Trigonal Sc6InAlN8 from first principles

The starting structure is that of ScN (Fm-3m), with 1/8 of the Sc replaced by Al and 1/8 of the Sc replaced by In in one ordered arrangement.

r2SCAN: meta-GGA DFT (our DFT code), gave the structure
HSE06: hybrid DFT (our DFT code), at the r2SCAN geometry

Computing times, on virtual CPUs of a shared AMD EPYC server
Method | k-points | One run
r2SCAN (our DFT code) | 9×9×9 | 84 s on 2 CPUs
SCAN (VASP) | 9×9×9 | not given
TASK (VASP) | 9×9×9 | not given
HSE06 (our DFT code) | 5×5×5 | 55 s on 4 CPUs
RS-DDH (our DFT code) | 5×5×5 | 58 s on 4 CPUs
One run is the wall time to compute the 16-atom cell from scratch, at fixed geometry with those k-points, plus any analysis of its bands, orbitals and charges, which differs between methods. One run of RS-DDH (our DFT code) leaves out the run for its permittivity.

For the thermal conductivity, force constants were fitted to randomly displaced supercells, with k-meshes of their own, for the phonons' Boltzmann equation with three-phonon, four-phonon and isotope scattering. The crystal is perfect, ordered and at its 0 K volume, and conduction and scattering by electrons are left out. With r2SCAN or PBEsol, half of about 90 measured crystals came within a fifth and nine in ten within a factor of 2, not counting the softest and most anharmonic, for which no value is given. Heat that tunnels between modes is added, by Wigner's formula. A random alloy can conduct several times less than an ordered one, and tens of times less if its masses differ widely. A learned potential lacks long-range dipole forces, and is typically 10 to 25% from DFT.

Trigonal, R3m (No. 160, hexagonal axes), with a = 3.166 Å, c = 61.653 Å
N 3a (0, 0, 0.3113), 3a (0, 0, 0.9358), 3a (0, 0, 0.5603), 3a (0, 0, 0.1905), 3a (0, 0, 0.8156), 3a (0, 0, 0.4374), 3a (0, 0, 0.0624), 3a (0, 0, 0.6869)
Al 3a (0, 0, 0.8754)
Sc 3a (0, 0, 0.9991), 3a (0, 0, 0.6235), 3a (0, 0, 0.2479), 3a (0, 0, 0.5027), 3a (0, 0, 0.7502), 3a (0, 0, 0.3746)
In 3a (0, 0, 0.1264)

At 0 K, r2SCAN finds no imaginary vibration at the zone centre.

Method | Band gap (eV) | Formation energy (eV/atom) | Volume per atom (Å³) | Mean lattice thermal conductivity at 300 K (W/(m K))
r2SCAN | 0.72 | −1.768 | 11.15 | 10.6
HSE06 | 1.35 | n/a | n/a | n/a

In r2SCAN the gap is indirect; the valence edge is mainly N p; the conduction edge is mainly Sc d. Local-orbital PBEsol in the program SIESTA disagrees on the band gap, giving 0.27 eV. PBEsol in our DFT code disagrees on the band gap, giving 0.27 eV.